Relaxed structures: TiSnSe4

In TiSnSe4, one Se atom in 16 (next to 3 Ti) was replaced by Br or Sb. All runs used one cell of 24 atoms, in which the atoms and the lattice relaxed.

Br substituting for Se (next to 3 Ti) in TiSnSe4 (P-3m1), 1 in 16, relaxed in PBE+D3(BJ) (VASP):
{"group": "P3m1", "cell": {"a": 7.379, "c": 11.97}, "sites": [["Br", "1a", 0, 0, 0.1264], ["Se", "1a", 0, 0, 0.6392], ["Se", "1c", "2/3", "1/3", 0.3644], ["Se", "1c", "2/3", "1/3", 0.8695], ["Se", "3d", 0, 0.5, 0.6395], ["Se", "3d", 0.1648, 0.3295, 0.8771], ["Se", "3d", 0.1672, 0.3345, 0.3649], ["Se", "3d", 0.5007, 0.0013, 0.1213], ["Sn", "1b", "1/3", "2/3", 0.5026], ["Sn", "3d", 0.3334, 0.1667, 0.502], ["Ti", "1b", "1/3", "2/3", 0.9933], ["Ti", "3d", 0.3496, 0.1748, 0.9967]]}

Sb substituting for Se (next to 3 Ti) in TiSnSe4 (P-3m1), 1 in 16, relaxed in PBE+D3(BJ) (VASP):
{"group": "P3m1", "cell": {"a": 7.417, "c": 11.642}, "sites": [["Sb", "1a", 0, 0, 0.1536], ["Se", "1a", 0, 0, 0.6363], ["Se", "1c", "2/3", "1/3", 0.3565], ["Se", "1c", "2/3", "1/3", 0.8722], ["Se", "3d", 0.0025, 0.5013, 0.1264], ["Se", "3d", 0.1639, 0.3279, 0.8797], ["Se", "3d", 0.1671, 0.3341, 0.3538], ["Se", "3d", 0.5017, 0.0033, 0.6384], ["Sn", "1b", "1/3", "2/3", 0.5018], ["Sn", "3d", 0.3333, 0.1666, 0.496], ["Ti", "1b", "1/3", "2/3", 0.9999], ["Ti", "3d", 0.3472, 0.1736, 0.999]]}
